Relaxed structures: Mg2GaPN4

In Mg2GaPN4, one Ga atom in 4 was replaced by Ge or Hg. All runs used one cell of 32 atoms, in which the atoms and the lattice relaxed.

Mg2GaPN4 (Pmn21), relaxed in r2SCAN+D3(BJ):
{"group": "Pmn2_1", "cell": {"a": 6.12, "b": 5.612, "c": 5.055}, "sites": [["Ga", "2a", 0, 0.3536, 0.4941], ["Mg", "4b", 0.2479, 0.1707, 0.0006], ["N", "2a", 0, 0.3921, 0.1117], ["N", "2a", 0, 0.6554, 0.6672], ["N", "4b", 0.2228, 0.8131, 0.09], ["P", "2a", 0, 0.6645, 0.9911]]}

Mg2GaPN4 (Pmn21), relaxed in PBE0:
{"group": "Pmn2_1", "cell": {"a": 6.136, "b": 5.628, "c": 5.071}, "sites": [["Ga", "2a", 0, 0.3547, 0.494], ["Mg", "4b", 0.2479, 0.1709, 0.0006], ["N", "2a", 0, 0.3931, 0.112], ["N", "2a", 0, 0.6556, 0.6683], ["N", "4b", 0.2225, 0.8122, 0.0893], ["P", "2a", 0, 0.6647, 0.9912]]}

Ge substituting for Ga in Mg2GaPN4 (Pmn21), 1 in 4, spin-polarized, relaxed in r2SCAN:
32
Lattice="0 5.5899 5.0297 0 -5.6177 5.061 6.2759 -0.0139 5.0454" pbc="T T T"
Mg 1.588 0.966 2.486
Ga 0 -2.006 2.561
N 0 3.391 4.427
N 0 -2.2 4.499
N 1.385 1.04 4.563
Mg 1.561 -0.971 5.03
Mg 4.713 -0.993 5.047
P 0 -3.71 5.125
P 0 1.836 5.062
Ga 3.124 1.959 5.078
N 0 1.89 6.701
N 0 -3.582 6.79
N 3.184 -3.461 7.026
N 3.092 2.143 7.011
N 4.609 -1.101 7.137
N 1.939 -1.05 7.07
N 1.667 4.503 7.122
Mg 4.688 0.952 7.531
Ge 0 -1.853 7.585
P 3.224 -1.919 7.616
Mg 1.556 0.908 7.577
P 3.052 3.685 7.6
N 3.124 3.637 9.243
N 3.152 -1.967 9.259
N 4.891 1.026 9.608
N 4.9 -4.577 9.712
N 1.376 1.027 9.696
Mg 1.563 -1.007 10.093
Mg 4.715 -0.985 10.075
Ga 3.152 1.945 10.123
N 4.336 -1.064 12.115
Mg 4.719 0.894 12.622

Ge substituting for Ga in Mg2GaPN4 (Pmn21), 1 in 4, spin-polarized, relaxed in PBEsol:
32
Lattice="0 5.6064 5.0389 0 -5.6327 5.0684 6.2699 -0.0132 5.0537" pbc="T T T"
Mg 1.586 0.966 2.494
Ga 0 -2.008 2.565
N 0 3.402 4.432
N 0 -2.207 4.504
N 1.387 1.041 4.573
Mg 1.558 -0.972 5.039
P 0 -3.724 5.131
Mg 4.709 -0.994 5.056
P 0 1.845 5.07
Ga 3.122 1.964 5.085
N 0 1.903 6.715
N 0 -3.6 6.799
N 3.176 -3.467 7.033
N 3.094 2.152 7.019
N 4.601 -1.098 7.148
N 1.921 -1.049 7.087
N 1.669 4.521 7.133
Mg 4.684 0.953 7.547
Ge 0 -1.862 7.588
P 3.217 -1.923 7.628
Mg 1.557 0.918 7.591
P 3.053 3.697 7.613
N 3.149 -1.975 9.275
N 3.121 3.645 9.261
N 4.883 1.028 9.627
N 4.892 -4.592 9.724
N 1.378 1.027 9.709
Mg 1.561 -1.007 10.109
Mg 4.712 -0.985 10.093
Ga 3.148 1.951 10.139
N 4.349 -1.062 12.141
Mg 4.713 0.905 12.645

Ge substituting for Ga in Mg2GaPN4 (Pmn21), 1 in 4, spin-polarized, relaxed in r2SCAN+D3(BJ):
32
Lattice="0 5.5672 5.0084 0 -5.5955 5.0401 6.2515 -0.0141 5.0242" pbc="T T T"
Ga 0 -1.995 2.55
Mg 1.581 0.961 2.473
N 0 3.381 4.409
N 0 -2.188 4.48
N 1.381 1.034 4.541
Mg 1.555 -0.965 5.007
Mg 4.695 -0.988 5.028
P 0 1.828 5.039
P 0 -3.695 5.106
Ga 3.111 1.946 5.055
N 0 1.881 6.675
N 0 -3.565 6.766
N 3.173 -3.451 6.998
N 1.929 -1.046 7.038
N 3.078 2.13 6.982
N 4.59 -1.094 7.106
N 1.662 4.487 7.09
Mg 1.548 0.902 7.547
Mg 4.67 0.947 7.497
P 3.211 -1.912 7.584
Ge 0 -1.839 7.555
P 3.041 3.669 7.568
N 3.139 -1.959 9.223
N 3.113 3.623 9.207
N 4.87 1.02 9.565
N 4.88 -4.562 9.673
N 1.372 1.02 9.657
Mg 4.697 -0.979 10.031
Mg 1.557 -1.002 10.052
Ga 3.141 1.932 10.079
N 4.323 -1.06 12.062
Mg 4.703 0.888 12.572

Ge substituting for Ga in Mg2GaPN4 (Pmn21), 1 in 4, spin-polarized, relaxed in HSE06:
32
Lattice="0 5.5834 5.0248 0 -5.6108 5.0555 6.2662 -0.0137 5.0401" pbc="T T T"
Mg 1.586 0.965 2.485
Ga 0 -2.004 2.557
N 0 3.384 4.416
N 0 -2.2 4.493
N 1.383 1.042 4.56
Mg 1.557 -0.969 5.027
Mg 4.706 -0.991 5.041
P 0 -3.707 5.12
P 0 1.835 5.054
Ga 3.12 1.96 5.072
N 0 1.89 6.69
N 0 -3.577 6.78
N 3.181 -3.454 7.019
N 3.085 2.143 7.004
N 1.927 -1.057 7.068
N 4.599 -1.1 7.13
N 1.668 4.497 7.114
Mg 4.681 0.951 7.525
Ge 0 -1.854 7.575
P 3.219 -1.916 7.608
Mg 1.551 0.905 7.568
P 3.047 3.681 7.593
N 3.149 -1.961 9.247
N 3.117 3.636 9.232
N 4.883 1.028 9.601
N 4.893 -4.568 9.704
N 1.373 1.029 9.689
Mg 1.56 -1.004 10.081
Mg 4.709 -0.983 10.067
Ga 3.147 1.946 10.112
N 4.339 -1.071 12.109
Mg 4.715 0.891 12.608

Ge substituting for Ga in Mg2GaPN4 (Pmn21), 1 in 4, spin-polarized, relaxed in PBE0:
32
Lattice="0 5.583 5.0241 0 -5.6105 5.055 6.2648 -0.0138 5.0395" pbc="T T T"
Mg 1.585 0.965 2.484
Ga 0 -2.004 2.557
N 0 3.384 4.415
N 0 -2.2 4.493
N 1.383 1.042 4.56
Mg 1.557 -0.969 5.027
Mg 4.705 -0.99 5.04
P 0 -3.706 5.119
P 0 1.835 5.053
Ga 3.119 1.959 5.072
N 0 1.89 6.689
N 0 -3.576 6.78
N 3.181 -3.454 7.018
N 3.084 2.143 7.003
N 1.928 -1.057 7.067
N 4.598 -1.101 7.129
N 1.667 4.496 7.114
Mg 4.679 0.951 7.524
Ge 0 -1.854 7.575
P 3.219 -1.916 7.607
Mg 1.551 0.904 7.567
P 3.046 3.68 7.592
N 3.148 -1.962 9.246
N 3.116 3.635 9.231
N 4.882 1.028 9.599
N 4.892 -4.568 9.704
N 1.373 1.029 9.688
Mg 1.56 -1.004 10.08
Mg 4.708 -0.982 10.066
Ga 3.146 1.946 10.111
N 4.337 -1.071 12.107
Mg 4.714 0.891 12.607

Hg substituting for Ga in Mg2GaPN4 (Pmn21), 1 in 4, spin-polarized, relaxed in r2SCAN:
32
Lattice="0 5.6394 5.1065 0 -5.6422 5.1095 6.272 -0.0014 5.108" pbc="T T T"
N 0 1.777 1.661
Ga 0 -2.038 2.608
Mg 1.584 0.977 2.562
N 0 -2.253 4.578
N 1.379 1.063 4.65
N 0 3.428 4.78
Mg 1.574 -0.98 5.054
Ga 3.134 1.994 5.136
P 0 -3.81 5.153
Mg 4.687 -0.967 5.155
P 0 1.835 5.2
N 0 1.867 6.841
N 3.139 -3.421 7.075
N 2.021 -0.931 7.089
N 3.133 2.22 7.074
N 4.623 -1.099 7.267
N 1.649 4.542 7.265
Hg 0 -1.741 7.586
P 3.21 -1.889 7.693
Mg 1.62 0.971 7.659
Mg 4.688 0.975 7.67
P 3.062 3.752 7.692
N 3.114 -1.957 9.338
N 3.158 3.683 9.336
N 4.867 -4.603 9.734
N 1.405 1.038 9.732
N 4.893 1.062 9.758
Mg 4.698 -0.981 10.162
Ga 3.138 1.992 10.244
Mg 1.585 -0.968 10.263
N 4.251 -0.933 12.197
Mg 4.652 0.97 12.767

Hg substituting for Ga in Mg2GaPN4 (Pmn21), 1 in 4, spin-polarized, relaxed in PBEsol:
32
Lattice="0 5.6467 5.1276 0 -5.6571 5.1391 6.2391 -0.0052 5.1333" pbc="T T T"
N 0 1.802 1.646
Ga 0 -2.058 2.602
Mg 1.57 0.976 2.583
N 0 -2.266 4.567
N 1.375 1.063 4.674
N 0 3.443 4.784
Mg 1.553 -0.982 5.093
P 0 -3.815 5.163
Mg 4.674 -0.971 5.19
P 0 1.868 5.224
Ga 3.11 1.993 5.157
N 0 1.853 6.878
N 3.124 -3.431 7.107
N 1.999 -0.944 7.119
N 3.115 2.221 7.101
N 4.598 -1.096 7.302
N 1.641 4.556 7.297
P 3.19 -1.892 7.731
Hg 0 -1.791 7.696
Mg 1.605 0.953 7.702
Mg 4.669 0.971 7.716
P 3.049 3.76 7.725
N 3.099 -1.969 9.382
N 3.14 3.683 9.376
N 4.833 -4.621 9.787
N 1.406 1.031 9.781
N 4.864 1.057 9.807
Mg 4.686 -0.988 10.226
Mg 1.565 -0.977 10.324
Ga 3.129 1.988 10.29
N 4.24 -0.949 12.253
Mg 4.634 0.947 12.835

Hg substituting for Ga in Mg2GaPN4 (Pmn21), 1 in 4, spin-polarized, relaxed in r2SCAN+D3(BJ):
32
Lattice="0 5.6167 5.0854 0 -5.6204 5.0893 6.247 -0.0018 5.0873" pbc="T T T"
N 0 1.773 1.658
Ga 0 -2.029 2.597
Mg 1.579 0.971 2.552
N 0 -2.242 4.56
N 1.376 1.057 4.629
N 0 3.417 4.76
Mg 1.567 -0.975 5.031
P 0 -3.796 5.133
Mg 4.668 -0.962 5.136
Ga 3.121 1.981 5.114
P 0 1.828 5.177
N 0 1.857 6.815
N 3.127 -3.411 7.047
N 3.12 2.208 7.045
N 2.013 -0.926 7.056
N 4.606 -1.092 7.237
N 1.641 4.527 7.235
Hg 0 -1.729 7.557
Mg 1.613 0.965 7.629
Mg 4.668 0.969 7.639
P 3.197 -1.882 7.662
P 3.05 3.737 7.66
N 3.1 -1.95 9.302
N 3.147 3.668 9.3
N 4.846 -4.587 9.695
N 1.401 1.031 9.693
N 4.871 1.055 9.717
Mg 4.68 -0.977 10.118
Mg 1.579 -0.964 10.224
Ga 3.126 1.979 10.201
N 4.234 -0.928 12.143
Mg 4.634 0.963 12.716

Hg substituting for Ga in Mg2GaPN4 (Pmn21), 1 in 4, spin-polarized, relaxed in PBE0:
32
Lattice="0 5.6367 5.1085 0 -5.6403 5.1125 6.2589 -0.0018 5.1105" pbc="T T T"
N 0 1.789 1.661
Ga 0 -2.034 2.617
Mg 1.572 0.978 2.555
N 0 -2.255 4.571
N 1.376 1.062 4.65
N 0 3.419 4.837
Mg 1.575 -0.983 5.047
Ga 3.133 1.996 5.139
P 0 -3.809 5.162
Mg 4.665 -0.954 5.162
P 0 1.803 5.209
N 0 1.866 6.84
N 3.133 -3.417 7.077
N 2.001 -0.94 7.102
N 3.125 2.221 7.075
N 4.606 -1.099 7.267
N 1.653 4.54 7.265
Hg 0 -1.734 7.529
P 3.199 -1.889 7.697
Mg 1.621 0.971 7.672
Mg 4.686 0.976 7.665
P 3.06 3.749 7.695
N 3.104 -1.959 9.339
N 3.155 3.679 9.337
N 4.856 -4.598 9.741
N 1.403 1.04 9.739
N 4.883 1.06 9.76
Mg 4.684 -0.985 10.158
Ga 3.126 1.994 10.25
Mg 1.594 -0.956 10.272
N 4.258 -0.942 12.213
Mg 4.638 0.97 12.783
